Relaxed structures: WGe2

Films of WGe2 with (100) faces were cut to different thicknesses. Each has the bulk's composition, and bare surfaces. The in-plane lattice was held at the bulk's, and all atoms relaxed.

The (100) surface of WGe2 (I4/mmm), 5.0 Å film, relaxed in r2SCAN (VASP):
9
Lattice="8.184 0 0 0 3.3234 0 0 0 16.3052" pbc="T T F"
Ge 1.33 1.662 6.383
Ge 6.854 1.662 6.383
W 4.092 1.662 6.963
W 0 0 8.153
Ge 2.492 0 8.153
Ge 5.692 0 8.153
W 4.092 1.662 9.342
Ge 1.33 1.662 9.922
Ge 6.854 1.662 9.922

The (100) surface of WGe2 (I4/mmm), 6.6 Å film, relaxed in r2SCAN (VASP):
12
Lattice="8.184 0 0 0 3.3234 0 0 0 17.9578" pbc="T T F"
Ge 1.469 1.662 6.412
Ge 6.715 1.662 6.412
W 4.092 1.662 6.742
Ge 2.695 0 8.136
Ge 5.489 0 8.136
W 0 0 8.156
Ge 1.397 1.662 9.822
W 4.092 1.662 9.801
Ge 6.787 1.662 9.822
W 0 0 11.215
Ge 2.623 0 11.546
Ge 5.561 0 11.546

The (100) surface of WGe2 (I4/mmm), 6.6 Å film, relaxed in PBEsol (GPAW):
12
Lattice="8.1974 0 0 0 3.3059 0 0 0 17.9578" pbc="T T F"
Ge 1.473 1.653 6.422
Ge 6.724 1.653 6.422
W 4.099 1.653 6.748
Ge 2.701 0 8.149
Ge 5.496 0 8.149
W 0 0 8.158
Ge 1.398 1.653 9.809
W 4.099 1.653 9.8
Ge 6.8 1.653 9.809
W 0 0 11.21
Ge 2.626 0 11.536
Ge 5.572 0 11.536

The (100) surface of WGe2 (I4/mmm), 8.3 Å film, relaxed in r2SCAN (VASP):
15
Lattice="8.184 0 0 0 3.3234 0 0 0 19.6104" pbc="T T F"
Ge 1.429 1.662 6.429
Ge 6.755 1.662 6.429
W 4.092 1.662 6.799
Ge 2.687 0 8.121
Ge 5.497 0 8.121
W 0 0 8.159
Ge 1.327 1.662 9.805
W 4.092 1.662 9.805
Ge 6.857 1.662 9.805
W 0 0 11.451
Ge 2.687 0 11.489
Ge 5.497 0 11.489
W 4.092 1.662 12.812
Ge 1.429 1.662 13.181
Ge 6.755 1.662 13.181
